Tetragonal Sc2BN3 from first principles

This crystal was derived from Sc2AlN3 (P4/mmm; itself made from ScN by substitution) by replacing Al by B.

How was it computed?
PBEsol: plane-wave DFT, gave the structure
PET-MAD-S 1.6: machine-learned potential, relaxed for itself
r2SCAN: meta-GGA DFT, relaxed for itself

Computing times, on virtual CPUs of a shared Intel Xeon (Granite Rapids) server
Method | k-points | One run
PBEsol | 11×11×3 | 34 s on 1 CPU
r2SCAN | 11×11×3 | 28 s on 1 CPU
HSEsol | 6×6×2 | 1.7 min on 4 CPUs
PET-MAD-S 1.6 | n/a | under 1 s on 1 CPU
One run is the wall time to compute the 12-atom cell from scratch, at fixed geometry with those k-points, plus any analysis of its bands, orbitals and charges, which differs between methods.

A machine-learned potential finds that this structure, once disturbed, distorts and gains at least 744 meV per atom. The density of states is a broadened average over interpolated bands, and can be 20% or more from the value at the Fermi level itself.

Where are the atoms?
The crystal is tetragonal (P4/mmm). Its primitive cell in POSCAR format:
Sc2BN3
1.0
3.0823 0 0
0 3.0823 0
0 0 12.7816
N B Sc
6 2 4
Direct
0 0 0.8312
0.5 0.5 0
0 0 0.1688
0.5 0.5 0.3172
0 0 0.5
0.5 0.5 0.6828
0.5 0.5 0.7992
0.5 0.5 0.2008
0 0 0.6792
0 0 0
0 0 0.3208
0.5 0.5 0.5

What does the calculation predict?
Formation energy (eV/atom): PBEsol gives −0.803, PET-MAD-S 1.6 gives −0.867
Volume per atom (Å³): PBEsol gives 10.12, PET-MAD-S 1.6 gives 10.36, r2SCAN gives 10.38
Density of states within 0.4 eV of E_F (states/eV per atom): PBEsol gives 0.18, r2SCAN gives 0.17
Highest phonon at Γ (cm⁻¹): PBEsol gives 926, PET-MAD-S 1.6 gives 857

It has no band gap in PBEsol, and the states at the Fermi level are mainly N p and Sc d.

What is known of its stability?
At 0 K, PBEsol finds it unstable, with imaginary vibration at the zone centre (down to 641i cm⁻¹).